Relaxed structures: ZrTiSi4

Biaxial strain was applied to ZrTiSi4 in the (010) plane. Positive strain is tensile. Indices refer to the conventional cell of the ordered crystal (Pmmn). The atoms and the rest of the lattice relaxed, so that the only stress is the imposed one.

ZrTiSi4 (Pmmn), relaxed in r2SCAN (VASP):
{"group": "Pmmn", "origin": 2, "cell": {"a": 3.606, "b": 3.615, "c": 14.254}, "sites": [["Si", "2a", 0.25, 0.25, 0.6794], ["Si", "2a", 0.25, 0.25, 0.9997], ["Si", "2b", 0.25, 0.75, 0.4993], ["Si", "2b", 0.25, 0.75, 0.788], ["Ti", "2a", 0.25, 0.25, 0.3616], ["Zr", "2b", 0.25, 0.75, 0.1517]]}

ZrTiSi4 (Pmmn), relaxed in PBE (CP2K):
{"group": "Pmmn", "origin": 2, "cell": {"a": 3.626, "b": 3.628, "c": 14.259}, "sites": [["Si", "2a", 0.25, 0.25, 0.6794], ["Si", "2a", 0.25, 0.25, 0.9996], ["Si", "2b", 0.25, 0.75, 0.4993], ["Si", "2b", 0.25, 0.75, 0.7905], ["Ti", "2a", 0.25, 0.25, 0.361], ["Zr", "2b", 0.25, 0.75, 0.1514]]}

ZrTiSi4 (Pmmn), +1% biaxial strain in the (010) plane, relaxed in r2SCAN (VASP):
{"group": "Pmmn", "origin": 2, "cell": {"a": 3.597, "b": 3.642, "c": 14.398}, "sites": [["Si", "2a", 0.25, 0.25, 0.0007], ["Si", "2a", 0.25, 0.25, 0.3203], ["Si", "2b", 0.25, 0.75, 0.4997], ["Si", "2b", 0.25, 0.75, 0.7879], ["Ti", "2a", 0.25, 0.25, 0.638], ["Zr", "2b", 0.25, 0.75, 0.1513]]}

ZrTiSi4 (Pmmn), +1% biaxial strain in the (010) plane, relaxed in LDA (VASP):
{"group": "Pmmn", "origin": 2, "cell": {"a": 3.572, "b": 3.608, "c": 14.085}, "sites": [["Si", "2a", 0.25, 0.25, 0.0006], ["Si", "2a", 0.25, 0.25, 0.322], ["Si", "2b", 0.25, 0.75, 0.4995], ["Si", "2b", 0.25, 0.75, 0.7902], ["Ti", "2a", 0.25, 0.25, 0.6392], ["Zr", "2b", 0.25, 0.75, 0.1522]]}

ZrTiSi4 (Pmmn), +1% biaxial strain in the (010) plane, relaxed in PBE (CP2K):
{"group": "Pmmn", "origin": 2, "cell": {"a": 3.608, "b": 3.662, "c": 14.402}, "sites": [["Si", "2a", 0.25, 0.25, 0.0007], ["Si", "2a", 0.25, 0.25, 0.3203], ["Si", "2b", 0.25, 0.75, 0.4997], ["Si", "2b", 0.25, 0.75, 0.7903], ["Ti", "2a", 0.25, 0.25, 0.6386], ["Zr", "2b", 0.25, 0.75, 0.1509]]}

ZrTiSi4 (Pmmn), +2% biaxial strain in the (010) plane, relaxed in r2SCAN (VASP):
{"group": "Pmmn", "origin": 2, "cell": {"a": 3.58, "b": 3.678, "c": 14.541}, "sites": [["Si", "2a", 0.25, 0.25, 0.0009], ["Si", "2a", 0.25, 0.25, 0.3202], ["Si", "2b", 0.25, 0.75, 0.5], ["Si", "2b", 0.25, 0.75, 0.7878], ["Ti", "2a", 0.25, 0.25, 0.6376], ["Zr", "2b", 0.25, 0.75, 0.1508]]}

ZrTiSi4 (Pmmn), +2% biaxial strain in the (010) plane, relaxed in LDA (VASP):
{"group": "Pmmn", "origin": 2, "cell": {"a": 3.552, "b": 3.644, "c": 14.225}, "sites": [["Si", "2a", 0.25, 0.25, 0.001], ["Si", "2a", 0.25, 0.25, 0.3219], ["Si", "2b", 0.25, 0.75, 0.4998], ["Si", "2b", 0.25, 0.75, 0.79], ["Ti", "2a", 0.25, 0.25, 0.6388], ["Zr", "2b", 0.25, 0.75, 0.1518]]}

ZrTiSi4 (Pmmn), +2% biaxial strain in the (010) plane, relaxed in PBE (CP2K):
{"group": "Pmmn", "origin": 2, "cell": {"a": 3.59, "b": 3.698, "c": 14.545}, "sites": [["Si", "2a", 0.25, 0.25, 0.001], ["Si", "2a", 0.25, 0.25, 0.3201], ["Si", "2b", 0.25, 0.75, 0.5], ["Si", "2b", 0.25, 0.75, 0.7903], ["Ti", "2a", 0.25, 0.25, 0.6382], ["Zr", "2b", 0.25, 0.75, 0.1505]]}

ZrTiSi4 (Pmmn), +3% biaxial strain in the (010) plane, relaxed in r2SCAN (VASP):
{"group": "Pmmn", "origin": 2, "cell": {"a": 3.563, "b": 3.714, "c": 14.683}, "sites": [["Si", "2a", 0.25, 0.25, 0.0011], ["Si", "2a", 0.25, 0.25, 0.32], ["Si", "2b", 0.25, 0.75, 0.5003], ["Si", "2b", 0.25, 0.75, 0.7878], ["Ti", "2a", 0.25, 0.25, 0.6372], ["Zr", "2b", 0.25, 0.75, 0.1503]]}

ZrTiSi4 (Pmmn), +3% biaxial strain in the (010) plane, relaxed in LDA (VASP):
{"group": "Pmmn", "origin": 2, "cell": {"a": 3.533, "b": 3.68, "c": 14.364}, "sites": [["Si", "2a", 0.25, 0.25, 0.0013], ["Si", "2a", 0.25, 0.25, 0.3218], ["Si", "2b", 0.25, 0.75, 0.5002], ["Si", "2b", 0.25, 0.75, 0.7899], ["Ti", "2a", 0.25, 0.25, 0.6384], ["Zr", "2b", 0.25, 0.75, 0.1514]]}

ZrTiSi4 (Pmmn), +3% biaxial strain in the (010) plane, relaxed in PBE (CP2K):
{"group": "Pmmn", "origin": 2, "cell": {"a": 3.572, "b": 3.734, "c": 14.687}, "sites": [["Si", "2a", 0.25, 0.25, 0.0012], ["Si", "2a", 0.25, 0.25, 0.32], ["Si", "2b", 0.25, 0.75, 0.5003], ["Si", "2b", 0.25, 0.75, 0.7902], ["Ti", "2a", 0.25, 0.25, 0.6379], ["Zr", "2b", 0.25, 0.75, 0.15]]}

ZrTiSi4 (Pmmn), +3% biaxial strain in the (010) plane, other dimensions held, relaxed in r2SCAN (VASP):
{"group": "Pmmn", "origin": 2, "cell": {"a": 3.615, "b": 3.714, "c": 14.683}, "sites": [["Si", "2a", 0.25, 0.25, 0.0008], ["Si", "2a", 0.25, 0.25, 0.3192], ["Si", "2b", 0.25, 0.75, 0.5], ["Si", "2b", 0.25, 0.75, 0.7878], ["Ti", "2a", 0.25, 0.25, 0.6373], ["Zr", "2b", 0.25, 0.75, 0.1502]]}

ZrTiSi4 (Pmmn), +3% biaxial strain in the (010) plane, other dimensions held, relaxed in LDA (VASP):
{"group": "Pmmn", "origin": 2, "cell": {"a": 3.592, "b": 3.68, "c": 14.364}, "sites": [["Si", "2a", 0.25, 0.25, 0.0009], ["Si", "2a", 0.25, 0.25, 0.321], ["Si", "2b", 0.25, 0.75, 0.4998], ["Si", "2b", 0.25, 0.75, 0.79], ["Ti", "2a", 0.25, 0.25, 0.6384], ["Zr", "2b", 0.25, 0.75, 0.1514]]}

ZrTiSi4 (Pmmn), +3% biaxial strain in the (010) plane, other dimensions held, relaxed in PBE (CP2K):
{"group": "Pmmn", "origin": 2, "cell": {"a": 3.628, "b": 3.734, "c": 14.687}, "sites": [["Si", "2a", 0.25, 0.25, 0.0009], ["Si", "2a", 0.25, 0.25, 0.3193], ["Si", "2b", 0.25, 0.75, 0.5], ["Si", "2b", 0.25, 0.75, 0.7903], ["Ti", "2a", 0.25, 0.25, 0.6379], ["Zr", "2b", 0.25, 0.75, 0.15]]}
